Relaxed structures from a DFT study of Zr on Ge's site in GeSe2 (I-42d)

They can include metastable forms and reference structures, such as a clean host or a free molecule. Learned potentials proposed many of the starting structures, and made any amorphous part.

A periodic cell (Ge15Se32Zr), relaxed in r2SCAN+rVV10:
48
Lattice="-11.5864 0 0 0 -11.5864 0 -5.7932 -5.7932 9.6418" pbc="T T T"
Ge -5.788 -11.578 0.014
Zr -11.585 -0.012 0.015
Se -10.033 -9.97 1.237
Se -7.232 -7.251 1.196
Se -1.423 -7.233 1.214
Se -10.183 -4.374 1.211
Se -4.354 -4.333 1.189
Se -1.576 -1.619 1.227
Se -7.214 -1.444 1.227
Se -4.364 -10.149 1.252
Ge -5.795 -8.674 2.431
Ge -11.534 -8.619 2.446
Ge -11.661 -2.979 2.433
Ge -5.786 -2.905 2.424
Se -10.195 -13.056 3.535
Se -12.979 -10.125 3.576
Se -4.31 -7.245 3.599
Se -7.261 -4.34 3.599
Se -4.369 -13.062 3.674
Se -7.217 -10.102 3.68
Se -10.141 -7.178 3.701
Se -13.071 -4.418 3.678
Ge -14.441 -8.695 4.788
Ge -8.717 -2.874 4.766
Ge -2.913 -2.934 4.843
Ge -8.679 -8.65 4.851
Se -13.047 -13.065 6.029
Se -7.282 -13.005 5.956
Se -4.298 -10.158 5.971
Se -10.124 -10.112 6.035
Se -12.965 -7.251 5.955
Se -10.188 -4.296 5.953
Se -7.27 -7.182 6.076
Se -4.324 -4.394 6.078
Ge -14.47 -11.591 7.22
Ge -8.707 -11.594 7.219
Ge -14.404 -5.845 7.2
Ge -8.756 -5.714 7.204
Se -13.009 -15.951 8.417
Se -7.369 -15.818 8.401
Se -15.941 -13.035 8.389
Se -10.134 -13.033 8.446
Se -7.238 -10.16 8.4
Se -13.045 -10.147 8.445
Se -15.752 -7.342 8.423
Se -10.148 -7.203 8.413
Ge -11.587 -11.586 9.638
Ge -5.797 -11.601 9.606

A periodic cell (Ge15Se32Zr, charge +2), relaxed in r2SCAN+rVV10:
48
Lattice="-11.5864 0 0 0 -11.5864 0 -5.7932 -5.7932 9.6418" pbc="T T T"
Ge -11.597 -5.806 0.059
Ge -5.77 -11.577 0.154
Ge -5.792 -5.795 0.175
Se -0.954 -0.758 0.807
Se -10.705 -10.785 0.857
Se -10.181 -4.31 1.241
Se -1.464 -7.278 1.258
Se -4.349 -4.327 1.347
Se -4.339 -10.15 1.37
Se -7.231 -7.265 1.361
Se -7.221 -1.412 1.35
Ge -11.553 -2.632 2.22
Ge -11.678 -8.92 2.271
Ge -5.808 -2.882 2.532
Ge -5.771 -8.695 2.553
Se -10.028 -7.565 3.353
Se -13.124 -4.023 3.382
Se -10.101 -12.898 3.545
Se -13.01 -10.263 3.668
Se -4.272 -7.289 3.726
Se -7.28 -4.298 3.717
Se -4.484 -12.93 3.803
Se -7.065 -10.23 3.861
Ge -8.838 -14.449 4.795
Ge -14.445 -14.253 4.808
Ge -8.734 -8.918 4.806
Ge -14.363 -8.735 4.874
Se -10.42 -4.365 5.727
Se -12.75 -7.229 5.778
Se -7.415 -13.04 6.061
Se -4.223 -10.185 6.095
Se -7.434 -7.027 6.074
Se -4.131 -4.552 6.072
Se -12.977 -13.117 6.219
Se -10.2 -10.079 6.199
Ge -14.122 -5.984 7.216
Ge -9.022 -5.57 7.195
Ge -14.413 -11.591 7.374
Ge -8.769 -11.595 7.356
Zr -5.786 -5.787 7.803
Se -7.651 -15.69 8.41
Se -15.498 -7.459 8.407
Se -13.003 -15.967 8.544
Se -15.92 -13.036 8.52
Se -7.247 -10.161 8.496
Se -10.109 -7.176 8.549
Se -10.164 -13.035 8.592
Se -13.007 -10.146 8.598

A periodic cell (Ge15Se32Zr, charge -2), relaxed in r2SCAN+rVV10:
48
Lattice="-11.5864 0 0 0 -11.5864 0 -5.7932 -5.7932 9.6418" pbc="T T T"
Ge -11.593 -5.862 0.014
Ge -5.759 -11.494 0.127
Zr -11.682 -11.438 0.359
Se -9.754 -9.756 0.818
Se -1.556 -1.915 1.036
Se -4.376 -4.328 1.141
Se -7.284 -7.233 1.16
Se -1.33 -7.315 1.326
Se -10.167 -4.453 1.273
Se -7.206 -1.399 1.296
Se -4.356 -10.077 1.42
Ge -11.294 -8.815 2.298
Ge -11.687 -3.054 2.446
Ge -5.777 -2.914 2.428
Ge -5.828 -8.536 2.521
Se -12.491 -10.736 2.825
Se -10.213 -13.111 3.557
Se -7.233 -4.386 3.585
Se -4.339 -13.103 3.685
Se -7.282 -10.053 3.664
Se -10.262 -7.298 3.828
Se -4.577 -7.082 3.821
Se -13.048 -4.469 3.783
Ge -2.747 -8.67 4.475
Ge -8.725 -2.95 4.744
Ge -8.693 -8.667 4.935
Ge -14.48 -2.955 4.907
Se -7.306 -13.05 5.923
Se -4.321 -9.984 5.945
Se -10.158 -4.392 5.949
Se -13.085 -12.979 6.023
Se -13.057 -7.184 6.034
Se -10.135 -10.147 6.115
Se -7.276 -7.241 6.194
Se -4.28 -4.344 6.217
Ge -14.573 -11.456 7.125
Ge -8.72 -11.68 7.24
Ge -8.729 -5.729 7.303
Ge -14.398 -5.859 7.366
Se -7.375 -15.798 8.444
Se -15.922 -12.978 8.351
Se -7.263 -10.245 8.43
Se -13.036 -10.118 8.386
Se -12.905 -15.887 8.459
Se -10.158 -13.08 8.495
Se -15.851 -7.19 8.638
Se -10.135 -7.166 8.56
Ge -11.639 -11.577 9.613

A periodic cell (Ge15Se32Zr, charge -4), relaxed in r2SCAN+rVV10:
48
Lattice="-11.5864 0 0 0 -11.5864 0 -5.7932 -5.7932 9.6418" pbc="T T T"
Ge -5.758 -5.801 0.024
Ge -5.757 -11.465 0.138
Zr -11.708 -11.773 0.315
Se -9.995 -9.813 0.891
Se -2.053 -1.843 0.952
Se -4.285 -4.321 1.114
Se -1.378 -7.226 1.204
Se -7.208 -7.187 1.288
Se -10.317 -4.297 1.359
Se -7.147 -1.435 1.373
Se -4.288 -10.21 1.525
Ge -11.408 -8.664 2.324
Ge -11.999 -2.794 2.308
Ge -5.782 -8.661 2.493
Ge -5.705 -2.981 2.508
Se -10.701 -12.494 2.729
Se -12.918 -10.183 3.414
Se -10.058 -7.185 3.613
Se -7.246 -10.091 3.699
Se -4.339 -7.237 3.686
Se -4.291 -13.164 3.821
Se -12.982 -4.364 3.816
Se -6.971 -4.446 3.787
Ge -8.75 -2.819 4.45
Ge -14.296 -8.682 4.674
Ge -8.711 -8.647 4.88
Ge -14.529 -3.085 5.065
Se -12.799 -7.299 5.686
Se -10.049 -4.41 5.834
Se -4.189 -10.16 5.872
Se -7.248 -13.159 6.044
Se -13.015 -13.099 6.097
Se -10.105 -10.186 6.052
Se -7.314 -7.292 6.212
Se -4.132 -4.585 6.393
Ge -8.61 -11.682 7.19
Ge -14.411 -11.54 7.203
Ge -8.797 -5.716 7.288
Ge -14.1 -6.109 7.604
Se -7.147 -10.18 8.321
Se -10.151 -13.054 8.439
Se -16.262 -7.393 8.396
Se -10.337 -7.187 8.418
Se -15.818 -12.963 8.458
Se -13.007 -10.118 8.482
Se -7.498 -15.913 8.624
Se -12.735 -15.684 8.585
Ge -17.342 -11.557 9.639

A periodic cell (Ge15Se32Zr, charge -3, atomic moments summing to 0.6 μB), relaxed in r2SCAN+rVV10:
48
Lattice="-11.5864 0 0 0 -11.5864 0 -5.7932 -5.7932 9.6418" pbc="T T T"
Ge -11.552 -5.785 0.038
Ge -5.728 -5.811 0.003
Ge -5.812 -11.637 0.1
Zr -11.543 -11.76 0.345
Se -1.914 -1.867 0.818
Se -9.966 -9.766 1.013
Se -4.272 -4.341 1.129
Se -7.199 -7.259 1.187
Se -4.354 -10.205 1.325
Se -1.396 -7.19 1.285
Se -10.275 -4.303 1.353
Se -7.19 -1.513 1.386
Ge -11.949 -2.801 2.269
Ge -11.426 -8.62 2.423
Ge -5.792 -8.695 2.451
Ge -5.709 -3.021 2.508
Se -10.739 -12.471 2.814
Se -12.939 -10.149 3.543
Se -4.331 -7.246 3.617
Se -4.292 -13.09 3.688
Se -7.215 -10.108 3.711
Se -10.097 -7.169 3.797
Se -6.95 -4.487 3.801
Se -12.995 -4.33 3.802
Ge -8.772 -2.876 4.428
Ge -14.376 -8.682 4.73
Ge -8.66 -8.655 4.917
Ge -14.504 -14.531 4.953
Se -12.927 -7.219 5.844
Se -4.25 -10.133 5.947
Se -10.072 -4.363 5.935
Se -7.242 -13.206 5.984
Se -13.026 -13.061 6.116
Se -10.058 -10.212 6.055
Se -7.277 -7.256 6.216
Se -4.3 -4.349 6.241
Ge -8.584 -11.742 7.158
Ge -14.433 -11.522 7.244
Ge -14.38 -5.907 7.301
Ge -8.757 -5.691 7.314
Se -7.183 -10.245 8.349
Se -10.114 -13.074 8.437
Se -10.286 -7.24 8.385
Se -15.831 -12.97 8.479
Se -12.985 -10.119 8.491
Se -15.82 -7.356 8.493
Se -13.014 -15.96 8.572
Se -7.367 -15.956 8.649

A periodic cell (Ge15Se32Zr, charge -1, atomic moments summing to 0.7 μB), relaxed in r2SCAN+rVV10:
48
Lattice="-11.5864 0 0 0 -11.5864 0 -5.7932 -5.7932 9.6418" pbc="T T T"
Ge -5.782 -11.564 0.045
Zr -11.769 -11.381 0.507
Se -9.755 -9.787 0.978
Se -4.362 -4.333 1.143
Se -1.589 -1.886 1.14
Se -7.27 -7.23 1.165
Se -10.141 -4.404 1.235
Se -7.225 -1.426 1.249
Se -4.39 -10.118 1.31
Se -1.315 -7.246 1.275
Ge -11.274 -8.65 2.333
Ge -5.838 -8.62 2.449
Ge -5.784 -2.918 2.402
Ge -11.679 -3.086 2.472
Se -12.597 -10.436 3.076
Se -10.233 -13.124 3.573
Se -4.378 -7.219 3.635
Se -7.252 -4.367 3.567
Se -4.334 -13.12 3.661
Se -7.262 -10.058 3.692
Se -10.172 -7.183 3.836
Se -13.048 -4.513 3.787
Ge -2.808 -8.783 4.643
Ge -8.701 -2.921 4.771
Ge -8.656 -8.618 4.942
Ge -14.495 -2.994 4.884
Se -7.271 -13.024 5.931
Se -4.347 -10.136 5.94
Se -13.055 -13.034 5.983
Se -10.14 -4.354 5.982
Se -10.125 -10.107 6.08
Se -13.087 -7.262 6.058
Se -7.207 -7.209 6.182
Se -4.348 -4.358 6.168
Ge -14.514 -11.565 7.146
Ge -8.703 -11.628 7.211
Ge -14.51 -5.883 7.339
Ge -8.688 -5.718 7.29
Se -12.948 -15.969 8.374
Se -15.935 -13.019 8.352
Se -13.054 -10.154 8.392
Se -7.219 -10.202 8.38
Se -7.395 -15.778 8.512
Se -10.121 -13.047 8.474
Se -10.117 -7.197 8.476
Se -15.997 -7.132 8.661
Ge -17.351 -11.605 9.614
Ge -11.613 -11.585 9.612

A periodic cell (Ge15Se32Zr, charge +1, atomic moments summing to 0.7 μB), relaxed in r2SCAN+rVV10:
48
Lattice="-11.5864 0 0 0 -11.5864 0 -5.7932 -5.7932 9.6418" pbc="T T T"
Ge -5.716 -11.596 0.09
Ge -5.814 -5.839 0.143
Ge -0.087 -5.79 0.054
Se -0.913 -0.737 0.887
Se -10.715 -10.714 1.048
Se -10.208 -4.307 1.203
Se -7.179 -1.464 1.243
Se -4.335 -10.157 1.346
Se -7.259 -7.289 1.343
Se -1.538 -7.23 1.277
Se -4.331 -4.374 1.288
Ge -11.514 -2.629 2.248
Ge -11.763 -8.86 2.347
Ge -5.857 -8.796 2.541
Ge -5.761 -2.899 2.465
Se -10.073 -7.582 3.329
Se -13.096 -4.019 3.395
Se -10.052 -12.921 3.567
Se -7.239 -4.31 3.644
Se -13.125 -10.256 3.675
Se -7.215 -10.339 3.693
Se -4.404 -7.336 3.731
Se -4.459 -12.947 3.754
Ge -14.458 -14.282 4.821
Ge -8.754 -2.884 4.787
Ge -8.735 -8.898 4.875
Ge -14.455 -8.728 4.89
Se -12.781 -7.256 5.746
Se -10.276 -4.409 5.748
Se -4.099 -4.557 5.97
Se -7.373 -13.063 6.085
Se -10.291 -10.278 6.069
Se -4.302 -10.177 6.127
Se -13.022 -13.077 6.211
Se -7.118 -6.848 6.271
Ge -14.092 -5.945 7.179
Ge -8.823 -11.63 7.314
Ge -8.832 -5.523 7.259
Ge -14.483 -11.595 7.388
Zr -5.695 -5.57 7.978
Se -7.302 -10.162 8.44
Se -15.466 -7.371 8.414
Se -12.92 -15.954 8.483
Se -10.037 -7.166 8.479
Se -7.658 -15.579 8.589
Se -10.18 -13.09 8.588
Se -15.976 -13.044 8.551
Se -13.053 -10.169 8.606

A periodic cell (Ge15Se32Zr, charge -2), relaxed in r2SCAN+rVV10:
48
Lattice="-11.5864 0 0 0 -11.5864 0 -5.7932 -5.7932 9.6418" pbc="T T T"
Ge -5.811 -5.894 0.051
Se -10.167 -10.117 0.959
Se -10.208 -4.376 1.058
Se -1.562 -1.577 1.125
Se -1.42 -7.2 1.22
Se -4.316 -4.401 1.171
Se -7.106 -1.473 1.215
Se -4.42 -10.164 1.284
Se -7.285 -7.28 1.284
Ge -11.468 -8.698 2.299
Ge -11.662 -2.96 2.293
Ge -5.692 -2.937 2.419
Ge -5.954 -8.819 2.539
Se -10.13 -13.093 3.37
Se -12.996 -10.154 3.443
Se -4.354 -7.345 3.543
Se -7.235 -4.357 3.513
Se -4.317 -13.117 3.73
Se -10.14 -7.356 3.652
Se -12.978 -4.383 3.665
Se -7.344 -10.135 3.823
Ge -14.399 -8.729 4.704
Ge -8.727 -2.912 4.672
Ge -14.418 -2.961 4.92
Ge -8.761 -8.639 5.309
Se -10.347 -10.514 5.848
Se -12.912 -7.249 5.804
Se -10.11 -4.453 5.793
Se -4.249 -10.157 5.944
Se -7.343 -13.134 5.992
Se -12.968 -13.01 6.021
Se -4.288 -4.471 6.092
Se -6.655 -6.658 6.668
Ge -8.864 -11.712 7.172
Ge -14.438 -11.582 7.216
Ge -14.336 -5.949 7.192
Ge -8.583 -5.508 7.294
Se -10.065 -7.167 8.23
Se -15.949 -13.049 8.314
Se -7.316 -10.228 8.253
Se -12.929 -16.008 8.351
Se -13.041 -10.191 8.53
Se -10.132 -13.159 8.581
Se -15.456 -7.425 8.605
Se -7.663 -15.597 8.832
Zr -5.928 -5.914 9.184
Ge -5.854 -11.621 9.51
Ge -11.49 -5.839 9.594

A periodic cell (Ge15Se32Zr, charge -3, atomic moments summing to 0.7 μB), relaxed in r2SCAN+rVV10:
48
Lattice="-11.5864 0 0 0 -11.5864 0 -5.7932 -5.7932 9.6418" pbc="T T T"
Ge -5.735 -5.734 0.037
Zr -11.362 -0.129 0.039
Se -1.743 -1.683 0.782
Se -10.014 -9.711 1.089
Se -4.393 -10.034 1.166
Se -7.252 -7.189 1.164
Se -1.443 -7.232 1.173
Se -4.248 -4.33 1.223
Se -10.305 -4.455 1.316
Se -7.072 -1.429 1.361
Ge -11.951 -2.882 2.249
Ge -5.879 -8.667 2.404
Ge -11.53 -8.594 2.429
Ge -5.582 -2.838 2.55
Se -10.546 -12.681 2.824
Se -4.335 -7.252 3.529
Se -12.973 -10.124 3.551
Se -4.145 -13.037 3.728
Se -7.292 -10.051 3.707
Se -7.093 -4.276 3.66
Se -10.231 -7.151 3.803
Se -13.032 -4.219 3.817
Ge -8.787 -2.732 4.522
Ge -2.864 -8.684 4.731
Ge -8.724 -8.595 4.933
Ge -14.556 -14.55 5.338
Se -13.096 -7.107 5.842
Se -7.272 -13.048 5.947
Se -12.921 -12.749 5.927
Se -10.116 -4.297 5.88
Se -10.145 -10.166 6.03
Se -4.285 -10.06 6.008
Se -7.236 -7.164 6.123
Ge -8.669 -11.635 7.174
Ge -14.362 -11.467 7.216
Ge -8.74 -5.637 7.239
Se -5.023 -4.971 7.155
Ge -14.617 -6.146 7.427
Se -15.855 -12.998 8.277
Se -7.194 -10.203 8.343
Se -10.269 -7.182 8.269
Se -13.131 -16.071 8.39
Se -10.109 -13.007 8.477
Se -13.032 -10.051 8.599
Se -7.595 -15.911 8.774
Se -15.432 -7.727 8.93
Ge -11.588 -17.358 9.632
Ge -5.766 -11.645 9.57

A periodic cell (Ge15Se32Zr, charge -3, atomic moments summing to 0.7 μB), relaxed in r2SCAN+rVV10:
48
Lattice="-11.5864 0 0 0 -11.5864 0 -5.7932 -5.7932 9.6418" pbc="T T T"
Ge -5.779 -11.544 0.065
Ge -5.806 -5.759 0.088
Se -10.21 -10.068 0.879
Se -1.448 -1.463 0.91
Se -1.422 -7.177 1.098
Se -10.223 -4.419 1.069
Se -4.412 -10.068 1.302
Se -7.274 -7.196 1.289
Se -4.326 -4.312 1.265
Se -7.137 -1.404 1.357
Ge -11.499 -8.664 2.213
Ge -11.743 -2.92 2.197
Ge -5.902 -8.686 2.538
Ge -5.661 -2.815 2.562
Se -10.152 -13.079 3.279
Se -13.001 -10.089 3.41
Se -4.293 -7.22 3.526
Se -10.169 -7.313 3.59
Se -7.233 -4.294 3.588
Se -13.034 -4.214 3.643
Se -4.252 -13.031 3.804
Se -7.264 -10.053 3.83
Ge -14.359 -8.633 4.693
Ge -8.825 -2.887 4.655
Ge -14.405 -14.48 5.246
Ge -8.794 -8.624 5.181
Se -12.919 -7.152 5.829
Se -10.283 -4.374 5.767
Se -7.429 -13.071 5.943
Se -12.821 -12.662 5.905
Se -10.387 -10.41 5.887
Se -4.207 -10.007 5.974
Se -7.038 -6.81 6.442
Se -4.628 -4.811 6.507
Ge -8.889 -11.653 7.176
Ge -14.33 -11.439 7.187
Ge -14.4 -6.036 7.345
Ge -8.799 -5.494 7.266
Se -15.873 -12.976 8.191
Se -7.306 -10.187 8.217
Se -12.995 -15.978 8.399
Se -10.185 -7.112 8.358
Se -10.146 -13.061 8.623
Se -13.057 -10.045 8.632
Se -7.736 -15.587 8.693
Se -15.447 -7.542 8.788
Zr -5.824 -5.804 8.832
Ge -5.812 -11.604 9.427

A periodic cell (Ge15Se32Zr, charge -3, atomic moments summing to 0.7 μB), relaxed in r2SCAN+rVV10:
48
Lattice="-11.5864 0 0 0 -11.5864 0 -5.7932 -5.7932 9.6418" pbc="T T T"
Ge -5.811 -5.882 0.044
Se -10.156 -10.089 0.911
Se -1.505 -1.528 0.997
Se -10.201 -4.385 1.071
Se -4.309 -4.389 1.16
Se -7.096 -1.468 1.22
Se -4.416 -10.159 1.299
Se -7.287 -7.269 1.285
Se -1.393 -7.204 1.271
Ge -11.426 -8.725 2.32
Ge -11.716 -2.959 2.283
Ge -5.679 -2.932 2.427
Ge -5.957 -8.81 2.538
Se -10.115 -13.084 3.318
Se -12.996 -10.177 3.435
Se -4.341 -7.351 3.542
Se -7.233 -4.344 3.514
Se -10.098 -7.366 3.681
Se -13.021 -4.407 3.712
Se -4.299 -13.14 3.755
Se -7.324 -10.136 3.836
Ge -8.742 -2.885 4.646
Ge -14.391 -8.753 4.699
Ge -14.433 -3.003 5
Ge -8.758 -8.669 5.348
Se -12.9 -7.287 5.779
Se -10.13 -4.413 5.774
Se -7.34 -13.095 5.945
Se -10.374 -10.535 5.894
Se -4.26 -10.173 5.934
Se -12.958 -12.984 6.019
Se -4.336 -4.525 6.183
Se -6.719 -6.636 6.563
Ge -8.864 -11.735 7.188
Ge -14.434 -11.572 7.219
Ge -14.336 -6.018 7.233
Ge -8.598 -5.449 7.29
Se -10.066 -7.129 8.222
Se -15.942 -13.056 8.304
Se -7.314 -10.256 8.284
Se -12.938 -16.008 8.36
Se -10.12 -13.175 8.62
Se -13.067 -10.17 8.561
Se -15.489 -7.499 8.613
Se -7.68 -15.513 8.772
Zr -5.9 -5.871 9.074
Ge -5.831 -11.641 9.539
Ge -11.491 -5.819 9.598

A periodic cell (Ge31Se64Zr), relaxed in r2SCAN+rVV10:
96
Lattice="0 -11.5864 -9.6418 -11.5864 0 -9.6418 11.5864 0 -9.6418" pbc="T T T"
Zr -0.004 -11.577 -28.903
Se -1.406 -10.09 -25.352
Ge -2.884 -8.699 -24.117
Se -4.325 -10.144 -22.914
Se 1.467 -10.121 -22.913
Se -1.461 -7.244 -22.905
Ge 2.887 -11.578 -21.701
Se -7.204 -10.16 -20.512
Se -1.445 -10.148 -20.498
Se 4.321 -10.137 -20.482
Se -4.354 -7.233 -20.503
Se 1.454 -7.238 -20.504
Se -1.442 -4.371 -20.507
Ge -5.766 -11.582 -19.278
Ge 0.001 -11.583 -19.285
Ge 5.766 -11.577 -19.281
Ge -0.005 -5.818 -19.295
Ge 5.794 -5.787 -19.268
Se -4.347 -10.122 -18.069
Se 1.436 -10.138 -18.074
Se 7.214 -10.141 -18.072
Se -1.444 -7.259 -18.088
Se -7.24 -7.241 -18.11
Se 4.353 -7.234 -18.067
Se 1.414 -4.38 -18.058
Se -4.349 -4.332 -18.116
Se -10.045 -9.964 -18.044
Se -1.543 -1.613 -18.048
Ge -5.799 -8.669 -16.885
Ge -0.006 -8.694 -16.867
Ge 5.788 -8.684 -16.865
Ge 5.798 -2.894 -16.865
Ge -11.528 -8.591 -16.831
Ge -0.062 -2.989 -16.835
Se -7.24 -10.093 -15.657
Se -1.464 -10.116 -15.659
Se 4.339 -10.126 -15.67
Se 1.438 -7.254 -15.657
Se 7.252 -7.255 -15.672
Se -4.348 -7.215 -15.709
Se -7.242 -4.357 -15.711
Se 4.329 -4.324 -15.678
Se -4.348 -1.484 -15.655
Se 1.4 -1.491 -15.71
Se -10.139 -7.156 -15.563
Se -1.455 -4.425 -15.571
Ge -2.932 -8.668 -14.483
Ge 2.889 -8.695 -14.459
Ge -8.652 -2.905 -14.479
Ge 2.882 -2.88 -14.478
Ge -8.674 -8.649 -14.445
Ge -2.911 -2.93 -14.447
Se -4.419 -10.125 -13.35
Se -1.491 -7.235 -13.266
Se 4.328 -7.244 -13.259
Se -10.095 -4.338 -13.263
Se 1.457 -4.331 -13.261
Se 7.257 -4.328 -13.255
Se -1.468 -1.457 -13.273
Se -7.168 -1.446 -13.348
Se 4.323 -1.433 -13.279
Se 1.496 -10.167 -13.224
Se -7.223 -7.235 -13.218
Se -4.363 -4.337 -13.213
Ge -2.983 -11.525 -12.092
Ge 2.898 -5.781 -12.064
Ge 8.682 -5.799 -12.063
Ge -8.603 -0.046 -12.09
Ge -2.889 -0.004 -12.059
Ge -8.674 -5.784 -12.036
Ge -2.913 -5.793 -12.036
Se -1.597 -10.05 -10.881
Se 1.435 -7.207 -10.866
Se -1.458 -4.34 -10.856
Se 4.343 -4.346 -10.857
Se -9.99 -1.515 -10.875
Se 1.442 -1.434 -10.858
Se 7.203 -1.411 -10.876
Se -4.34 -7.233 -10.814
Se -7.25 -4.343 -10.81
Se -4.326 -1.44 -10.838
Ge 5.791 -5.788 -9.658
Ge 0.003 -5.76 -9.65
Se -1.416 -7.196 -8.412
Se -4.351 -4.341 -8.425
Se 1.445 -4.318 -8.447
Se -7.213 -1.431 -8.425
Se -1.434 -1.439 -8.427
Se 4.348 -1.448 -8.425
Ge 0.007 -2.885 -7.223
Ge 5.799 -2.906 -7.245
Se -1.441 -4.321 -6.013
Se -4.342 -1.451 -6.025
Se 1.461 -1.461 -6.013
Ge -2.888 -2.879 -4.814
Se -1.494 -1.403 -3.585

A periodic cell (Ge31Se64Zr, charge +2), relaxed in r2SCAN+rVV10:
96
Lattice="0 -11.5864 -9.6418 -11.5864 0 -9.6418 11.5864 0 -9.6418" pbc="T T T"
Se -1.579 -10.165 -25.23
Ge -2.958 -8.66 -24.015
Se 1.425 -10.125 -22.9
Se -1.441 -7.221 -22.887
Se -4.357 -10.155 -22.826
Ge 2.868 -11.555 -21.669
Ge -2.835 -5.789 -21.613
Se 4.299 -10.078 -20.49
Se -4.322 -7.223 -20.474
Se 1.49 -7.234 -20.492
Se -1.362 -4.33 -20.453
Se -7.227 -10.281 -20.418
Se -1.464 -10.154 -20.447
Ge 0.101 -5.769 -19.264
Ge 5.788 -5.787 -19.273
Ge -0.007 -11.58 -19.246
Ge 5.701 -11.492 -19.222
Se -10.719 -10.761 -18.272
Se -0.881 -0.811 -18.274
Se -7.251 -7.285 -18.18
Se -4.347 -4.291 -18.176
Se -4.318 -10.165 -18.054
Se -1.382 -7.171 -18.054
Se 1.547 -4.296 -18.077
Se 1.449 -10.138 -18.043
Se 7.127 -10.067 -17.968
Se 4.306 -7.171 -18.031
Ge 11.405 -8.844 -16.954
Ge 0.167 -2.731 -16.959
Ge -5.837 -8.727 -16.94
Ge -0.008 -8.698 -16.87
Ge 5.705 -8.608 -16.775
Ge 5.867 -2.97 -16.776
Se -10.157 -7.447 -15.938
Se -1.44 -4.129 -15.939
Se -7.316 -10.186 -15.786
Se -4.414 -7.214 -15.802
Se -7.185 -4.358 -15.798
Se -4.285 -1.388 -15.783
Se -1.488 -10.088 -15.668
Se 4.254 -10.09 -15.579
Se 1.565 -1.412 -15.591
Se 1.326 -7.234 -15.528
Se 7.169 -7.206 -15.541
Se 4.403 -4.374 -15.546
Ge -8.625 -2.963 -14.551
Ge -8.726 -8.749 -14.543
Ge -2.975 -8.605 -14.55
Ge -2.87 -2.823 -14.545
Ge 2.851 -8.608 -14.409
Ge 8.722 -2.965 -14.407
Ge 2.947 -2.917 -14.377
Se -4.552 -10.052 -13.509
Se -7.05 -1.518 -13.508
Se -7.274 -7.269 -13.402
Se -4.318 -4.303 -13.4
Se -1.532 -7.171 -13.346
Se -10.063 -4.398 -13.342
Se -1.434 -1.45 -13.26
Se 1.427 -4.35 -13.241
Se 4.345 -1.422 -13.186
Se 1.543 -10.414 -13.138
Se 4.266 -7.318 -13.079
Se 7.305 -4.253 -13.078
Ge -3.192 -11.291 -12.062
Ge -8.642 -5.833 -12.104
Ge -2.955 -5.743 -12.102
Ge -8.409 -0.275 -12.064
Ge 2.819 -5.786 -11.968
Ge -2.878 -0.023 -12.029
Zr -0.007 -11.578 -11.268
Se -4.387 -7.204 -10.898
Se -7.212 -4.37 -10.898
Se -1.855 -9.843 -10.8
Se 1.343 -7.247 -10.812
Se 4.308 -4.35 -10.831
Se -1.505 -4.342 -10.845
Se -9.745 -1.725 -10.801
Se -4.307 -1.499 -10.846
Se 1.446 -1.421 -10.807
Se 7.217 -1.291 -10.777
Ge 5.788 -5.787 -9.655
Ge -0.115 -5.807 -9.617
Ge -5.708 -0.082 -9.582
Se -1.563 -7.277 -8.427
Se -4.317 -4.396 -8.396
Se 1.369 -4.401 -8.413
Se -1.461 -1.435 -8.396
Se 4.306 -1.407 -8.413
Se -7.136 -1.504 -8.328
Ge 5.823 -2.847 -7.297
Ge -0.004 -2.877 -7.225
Se 1.468 -1.48 -6.02
Se -1.345 -4.339 -5.89
Se -4.272 -1.485 -5.935
Se -1.559 -1.149 -3.5
